Relaxed structures: NbMo2S3Se3

Sheets with different numbers of layers were taken from layered NbMo2S3Se3, stacked as in the bulk. Each sheet stands free in vacuum, and its atoms and in-plane lattice relaxed.

A sheet of NbMo2S3Se3 (Cm), 1 layer, relaxed in PBE+D3(BJ) (GPAW):
9
Lattice="8.6564 -0.0021 0 -0.6224 3.2252 0 0 0 16.4667" pbc="T T F"
Se 4.275 2.498 6.48
S 1.834 0.354 6.755
S 7.48 1.444 6.769
Nb 5.538 1.069 8.222
Mo 2.449 2.145 8.239
Mo 0.035 0.007 8.289
S 4.293 2.501 9.738
Se 1.897 0.366 9.959
Se 7.43 1.434 9.975

A sheet of NbMo2S3Se3 (Cm), 2 layers, relaxed in PBE+D3(BJ) (GPAW):
18
Lattice="8.6419 -0.0006 0 -0.6208 3.217 0 0 0 22.4996" pbc="T T F"
Se 4.266 2.492 6.455
S 1.835 0.354 6.729
S 7.47 1.442 6.738
Nb 5.534 1.068 8.204
Mo 2.446 2.141 8.227
Mo 0.036 0.007 8.269
S 4.294 2.497 9.718
Se 1.884 0.364 9.936
Se 7.418 1.432 9.949
Se 3.868 0.746 12.551
S 0.792 1.821 12.803
S 6.418 2.907 12.824
Mo 2.031 0.392 14.283
Mo 7.636 1.474 14.331
Nb 4.495 2.536 14.287
S 3.862 0.745 15.813
Se 0.854 1.833 16.004
Se 6.382 2.9 16.031
